TaIr (Cmcm)

The starting structure is a calculated one from the Alexandria database (agm001418373).

The geometry is from r2SCAN (500 eV cutoff) under symmetry constraints. Values from the hybrid HSE06 follow a separate relaxation.

Computing times, on virtual CPUs of a shared AMD EPYC server
Method | k-points | One run
r2SCAN | 13×13×8 | 49 s on 1 CPU
r2SCAN+rVV10 | 13×13×8 | 44 s on 1 CPU
HSE06 | 11×11×7 | 37 s on 6 CPUs
One run is the wall time to compute the 4-atom cell from scratch, at fixed geometry with those k-points, plus any analysis of its bands, orbitals and charges, which differs between methods.

The plasma energy is the unscreened one, from the bands' slopes on the Fermi surface, which was sampled on a fine grid of its own, and not on the k-mesh. It is not the plasmon's energy, which is shifted by transitions between bands. Among metals that have been measured, Drude fits to optical data mostly come within 10% of such values for simple and noble metals. They are up to about 40% lower for transition metals and their compounds, and lower still for strongly correlated ones. The mean over directions is a root mean square. Spin-orbit coupling can matter with Ir and Ta: in tests on metals with 5d elements, it lowered the plasma energy by 5% typically and 17% at most. The resistivity is only the part that phonons cause in a perfect, ordered crystal, by the Boltzmann equation with harmonic phonons and no thermal expansion. In tests, half of 74 compounds measured 1.1 to 2 times r2SCAN's value, or 1.2 to 2.1 times PBEsol's, in part from their defects. A quarter measured more, carbides often several times as much, and a few about a third less than was computed. Spin-orbit coupling is left out, and can matter with Ir or Ta: in tests with Ta, W, Re, Ir and Pt, leaving it out put the resistivity 4 to 36% low. The mean over directions is the inverse of the mean conductivity, and is near a polycrystal's value. HSE06 tends to make a metal's bands too wide and its moments too large, so a GGA is often nearer to measurement.

The crystal is orthorhombic (Cmcm). Its primitive cell in extended XYZ format, in Å:
4
Lattice="1.477 -5.0476 0 1.477 5.0476 0 0 0 4.3982" pbc="T T T"
Ta 1.477 -3.545 3.299
Ta 1.477 3.545 1.1
Ir 1.477 -0.928 3.299
Ir 1.477 0.928 1.1

Method | Formation energy (eV/atom) | Volume per atom (Å³) | Resistivity from phonons at 300 K (mean over directions), in μΩ cm | Drude plasma energy (mean over directions), in eV
r2SCAN | −0.645 | 16.40 | 32.7 | 4.11
HSE06 | −0.766 | 16.38 | n/a | n/a

It has no band gap in r2SCAN, and the states at the Fermi level are mainly Ta d and Ir d. It has none in HSE06 either.

At 0 K, r2SCAN finds no imaginary vibration in a supercell of 300 atoms.